Computed properties of Sc4CdAs4S (R3m)

This crystal was derived from Y4CdAs4S (R3m; itself made from CdIn4As4S by substitution) by replacing Y by Sc.

Method
Structure relaxed by PBE in the program VASP. Also run on that structure: r2SCAN+rVV10 (VASP). Relaxed separately: the machine-learned potential PET-OMat-S+D3(BJ).

Computing times, on virtual CPUs of a shared server
Method | k-points | One run
PBE (VASP) | 7×7×7 | 3.9 min on 2 CPUs
r2SCAN+rVV10 (VASP) | 7×7×7 | 26 min on 4 CPUs
PET-OMat-S+D3(BJ) | n/a | under 1 s on 1 CPU
One run is the wall time to compute the 10-atom cell from scratch, at fixed geometry with those k-points, plus any analysis of its bands, orbitals and charges, which differs between methods.

The formation energy's elemental references include the S8 molecule.

Properties
Property | Method and value
Band gap (eV) | PBE gives 1.41, r2SCAN+rVV10 gives 1.66
Formation energy (eV/atom) | PBE gives −0.845, PET-OMat-S+D3(BJ) gives −0.785
Volume per atom (Å³) | PBE gives 28.23, PET-OMat-S+D3(BJ) gives 27.21
Bulk modulus (GPa) | PET-OMat-S+D3(BJ) gives 59
Harmonic-mean electron mass (m_e) | PBE gives 3.810
Harmonic-mean hole mass (m_e) | PBE gives 2.15

In PBE the gap is direct; the valence edge is mainly As p and Sc d; the conduction edge is mainly Sc d.

Stability
At 0 K, PET-OMat-S+D3(BJ) finds no imaginary vibration in a supercell of 40 atoms.

Structure
The crystal is trigonal (R3m). Its primitive cell in fractional coordinates:
a, b, c = 4.309, 4.309, 17.73 Å; α, β, γ = 90°, 96.98°, 120°
S 0.2964 0.6482 0.9446
As 0.0989 0.0495 0.1484
As 0.8994 0.4497 0.3491
As 0.7009 0.8504 0.5513
As 0.5024 0.2512 0.7536
Sc 0.7982 0.3991 0.1974
Sc 0.5999 0.7999 0.3998
Sc 0.4014 0.2007 0.6021
Sc 0.2029 0.6015 0.8044
Cd 0.9995 0.9998 0.9993

Cd has 1 As at 2.62 and 3 S at 2.67 Å.